Computed properties of Ca2PbSb2 (Immm)

Ca2PbSb2 was derived from Ba2BiSb2 (Immm) by replacing Ba by Ca, then replacing Bi by Pb.

We optimised the atoms and lattice with plane-wave r2SCAN in our DFT code, keeping the symmetry. For comparison we relaxed it with the hybrid HSE06 (our DFT code), PBEsol (our DFT code) and the machine-learned potential MACE-MPA-0.

Computing times, on virtual CPUs of a shared AMD EPYC server
Method | k-points | One run
r2SCAN (our DFT code) | 10×10×10 | 98 s on 1 CPU
r2SCAN (VASP) | 10×10×10 | not given
PBEsol (our DFT code) | 10×10×10 | 67 s on 1 CPU
r2SCAN+SOC (our DFT code) | 10×10×10 | 1.8 min on 2 CPUs
HSE06 (our DFT code) | 8×8×8 | 46 s on 8 CPUs
HISS (our DFT code) | 8×8×8 | 53 s on 8 CPUs
MACE-MPA-0 | n/a | under 1 s on 1 CPU
One run is the wall time to compute the 5-atom cell from scratch, at fixed geometry with those k-points, plus any analysis of its bands, orbitals and charges, which differs between methods.

HSE06 tends to make a metal's bands too wide and its moments too large, so a GGA is often nearer to measurement. The density of states is a broadened average over interpolated bands, and can be 20% or more from the value at the Fermi level itself.

The crystal is orthorhombic (Immm). Its primitive cell in extended XYZ format, in Å:
5
Lattice="4.5101 -3.7167 -2.2624 4.5101 3.7167 2.2624 -4.5101 -3.7167 2.2624" pbc="T T T"
Sb 0 -2.232 0
Sb 0 -5.201 0
Ca 2.565 0 0
Ca 6.455 0 0
Pb 0 0 2.262

At 0 K, r2SCAN finds no imaginary vibration at the zone centre, though MACE-MPA-0 finds a vibration that is very soft or unstable.

Property | Method and value
Formation energy (eV/atom) | r2SCAN gives −0.792, HSE06 gives −0.727, PBEsol gives −0.694, MACE-MPA-0 gives −0.660
Volume per atom (Å³) | r2SCAN gives 30.34, HSE06 gives 30.36, PBEsol gives 29.29, MACE-MPA-0 gives 30.66
Bulk modulus (GPa) | PBEsol gives 44, MACE-MPA-0 gives 36
Density of states at E_F (states/eV per atom) | r2SCAN gives 0.32, HSE06 gives 0.28, PBEsol gives 0.37
Shear modulus (GPa) | PBEsol gives 23, MACE-MPA-0 gives 16
Debye temperature from elasticity (K) | PBEsol gives 212, MACE-MPA-0 gives 180

It has no band gap in r2SCAN, and the states at the Fermi level are mainly Sb p and Pb p. It has none in HSE06 or HISS either.